Relaxed structures: SrAgCu2Sb2

In SrAgCu2Sb2, one Sb atom in 8 was replaced by Ga or In. All runs used one cell of 24 atoms, in which the atoms and the lattice relaxed.

SrAgCu2Sb2 (P-3m1), relaxed in r2SCAN:
{"group": "P-3m1", "cell": {"a": 4.415, "c": 7.872}, "sites": [["Ag", "1b", 0, 0, 0.5], ["Cu", "2d", "1/3", "2/3", 0.6307], ["Sb", "2d", "1/3", "2/3", 0.272], ["Sr", "1a", 0, 0, 0]]}

SrAgCu2Sb2 (P-3m1), relaxed in r2SCAN+SOC:
{"group": "P-3m1", "cell": {"a": 4.416, "c": 7.863}, "sites": [["Ag", "1b", 0, 0, 0.5], ["Cu", "2d", "1/3", "2/3", 0.6304], ["Sb", "2d", "1/3", "2/3", 0.2717], ["Sr", "1a", 0, 0, 0]]}

SrAgCu2Sb2 (P-3m1), relaxed in HSE06:
{"group": "P-3m1", "cell": {"a": 4.446, "c": 7.851}, "sites": [["Ag", "1b", 0, 0, 0.5], ["Cu", "2d", "1/3", "2/3", 0.3685], ["Sb", "2d", "1/3", "2/3", 0.7282], ["Sr", "1a", 0, 0, 0]]}

Ga substituting for Sb in SrAgCu2Sb2 (P-3m1), 1 in 8, relaxed in r2SCAN:
{"group": "P3m1", "cell": {"a": 8.832, "c": 7.726}, "sites": [["Ag", "1c", "2/3", "1/3", 0.4865], ["Ag", "3d", 0.1598, 0.3196, 0.4959], ["Cu", "1a", 0, 0, 0.6653], ["Cu", "1b", "1/3", "2/3", 0.3787], ["Cu", "3d", 0.0037, 0.5018, 0.6307], ["Cu", "3d", 0.3291, 0.1646, 0.3531], ["Ga", "1a", 0, 0, 0.3104], ["Sb", "1b", "1/3", "2/3", 0.7327], ["Sb", "3d", 0.0019, 0.501, 0.2692], ["Sb", "3d", 0.3343, 0.1671, 0.7234], ["Sr", "1c", "2/3", "1/3", 0.9995], ["Sr", "3d", 0.1649, 0.3297, 0.0033]]}

Ga substituting for Sb in SrAgCu2Sb2 (P-3m1), 1 in 8, relaxed in PBEsol:
{"group": "P3m1", "cell": {"a": 8.749, "c": 7.579}, "sites": [["Ag", "1b", "1/3", "2/3", 0.4879], ["Ag", "3d", 0.346, 0.173, 0.4966], ["Cu", "1a", 0, 0, 0.3808], ["Cu", "1c", "2/3", "1/3", 0.6651], ["Cu", "3d", 0.1643, 0.3287, 0.6309], ["Cu", "3d", 0.502, 0.0039, 0.3511], ["Ga", "1c", "2/3", "1/3", 0.3067], ["Sb", "1a", 0, 0, 0.7375], ["Sb", "3d", 0.0017, 0.5009, 0.7235], ["Sb", "3d", 0.1654, 0.3309, 0.2681], ["Sr", "1b", "1/3", "2/3", 0.9995], ["Sr", "3d", 0.3404, 0.1702, 0.0041]]}

Ga substituting for Sb in SrAgCu2Sb2 (P-3m1), 1 in 8, relaxed in r2SCAN+SOC:
{"group": "P3m1", "cell": {"a": 8.836, "c": 7.715}, "sites": [["Ag", "1c", "2/3", "1/3", 0.487], ["Ag", "3d", 0.1601, 0.3202, 0.4956], ["Cu", "1a", 0, 0, 0.6641], ["Cu", "1b", "1/3", "2/3", 0.3772], ["Cu", "3d", 0.0035, 0.5017, 0.6316], ["Cu", "3d", 0.329, 0.1645, 0.3532], ["Ga", "1a", 0, 0, 0.3104], ["Sb", "1b", "1/3", "2/3", 0.7325], ["Sb", "3d", 0.0018, 0.5009, 0.2691], ["Sb", "3d", 0.3342, 0.1671, 0.7236], ["Sr", "1c", "2/3", "1/3", 0.9995], ["Sr", "3d", 0.165, 0.3299, 0.0033]]}

Ga substituting for Sb in SrAgCu2Sb2 (P-3m1), 1 in 8, relaxed in HSE06:
{"group": "P3m1", "cell": {"a": 8.924, "c": 7.683}, "sites": [["Ag", "1b", "1/3", "2/3", 0.5095], ["Ag", "3d", 0.3418, 0.1709, 0.5026], ["Cu", "1a", 0, 0, 0.6398], ["Cu", "1c", "2/3", "1/3", 0.3269], ["Cu", "3d", 0.0013, 0.5007, 0.6434], ["Cu", "3d", 0.1658, 0.3317, 0.3637], ["Ga", "1c", "2/3", "1/3", 0.6789], ["Sb", "1a", 0, 0, 0.2733], ["Sb", "3d", 0.1663, 0.3325, 0.735], ["Sb", "3d", 0.5003, 0.0006, 0.2768], ["Sr", "1b", "1/3", "2/3", 0.0011], ["Sr", "3d", 0.3293, 0.1646, 0.002]]}

In substituting for Sb in SrAgCu2Sb2 (P-3m1), 1 in 8, relaxed in r2SCAN:
{"group": "P3m1", "cell": {"a": 8.887, "c": 7.75}, "sites": [["Ag", "1b", "1/3", "2/3", 0.4945], ["Ag", "3d", 0.3412, 0.1706, 0.5043], ["Cu", "1a", 0, 0, 0.6372], ["Cu", "1c", "2/3", "1/3", 0.33], ["Cu", "3d", 0.0122, 0.5061, 0.6351], ["Cu", "3d", 0.1655, 0.331, 0.3675], ["In", "1c", "2/3", "1/3", 0.6997], ["Sb", "1a", 0, 0, 0.2766], ["Sb", "3d", 0.1657, 0.3315, 0.7336], ["Sb", "3d", 0.5, 0, 0.2759], ["Sr", "1b", "1/3", "2/3", 0.9994], ["Sr", "3d", 0.3288, 0.1644, 0.0044]]}

In substituting for Sb in SrAgCu2Sb2 (P-3m1), 1 in 8, relaxed in PBEsol:
{"group": "P3m1", "cell": {"a": 8.799, "c": 7.607}, "sites": [["Ag", "1c", "2/3", "1/3", 0.5044], ["Ag", "3d", 0.1627, 0.3253, 0.497], ["Cu", "1a", 0, 0, 0.669], ["Cu", "1b", "1/3", "2/3", 0.3665], ["Cu", "3d", 0.0026, 0.5013, 0.6316], ["Cu", "3d", 0.3444, 0.1722, 0.3631], ["In", "1a", 0, 0, 0.2951], ["Sb", "1b", "1/3", "2/3", 0.7266], ["Sb", "3d", 0.0023, 0.5011, 0.2658], ["Sb", "3d", 0.3341, 0.167, 0.7253], ["Sr", "1c", "2/3", "1/3", 0.0007], ["Sr", "3d", 0.1677, 0.3354, 0.9965]]}

In substituting for Sb in SrAgCu2Sb2 (P-3m1), 1 in 8, relaxed in r2SCAN+SOC:
{"group": "P3m1", "cell": {"a": 8.887, "c": 7.743}, "sites": [["Ag", "1c", "2/3", "1/3", 0.4946], ["Ag", "3d", 0.1627, 0.3254, 0.5044], ["Cu", "1a", 0, 0, 0.3306], ["Cu", "1b", "1/3", "2/3", 0.6371], ["Cu", "3d", 0.0022, 0.5011, 0.3675], ["Cu", "3d", 0.3454, 0.1727, 0.6351], ["In", "1a", 0, 0, 0.7], ["Sb", "1b", "1/3", "2/3", 0.2765], ["Sb", "3d", 0.0019, 0.5009, 0.7337], ["Sb", "3d", 0.3334, 0.1667, 0.2756], ["Sr", "1c", "2/3", "1/3", 0.9994], ["Sr", "3d", 0.1689, 0.3377, 0.0044]]}

In substituting for Sb in SrAgCu2Sb2 (P-3m1), 1 in 8, relaxed in HSE06:
{"group": "P3m1", "cell": {"a": 8.978, "c": 7.702}, "sites": [["Ag", "1c", "2/3", "1/3", 0.5104], ["Ag", "3d", 0.1656, 0.3312, 0.4973], ["Cu", "1a", 0, 0, 0.6799], ["Cu", "1b", "1/3", "2/3", 0.3466], ["Cu", "3d", 0.0014, 0.5007, 0.6384], ["Cu", "3d", 0.3494, 0.1747, 0.3633], ["In", "1a", 0, 0, 0.3106], ["Sb", "1b", "1/3", "2/3", 0.7208], ["Sb", "3d", 0.0013, 0.5006, 0.2625], ["Sb", "3d", 0.3321, 0.166, 0.7233], ["Sr", "1c", "2/3", "1/3", 0.0008], ["Sr", "3d", 0.1715, 0.3431, 0.992]]}
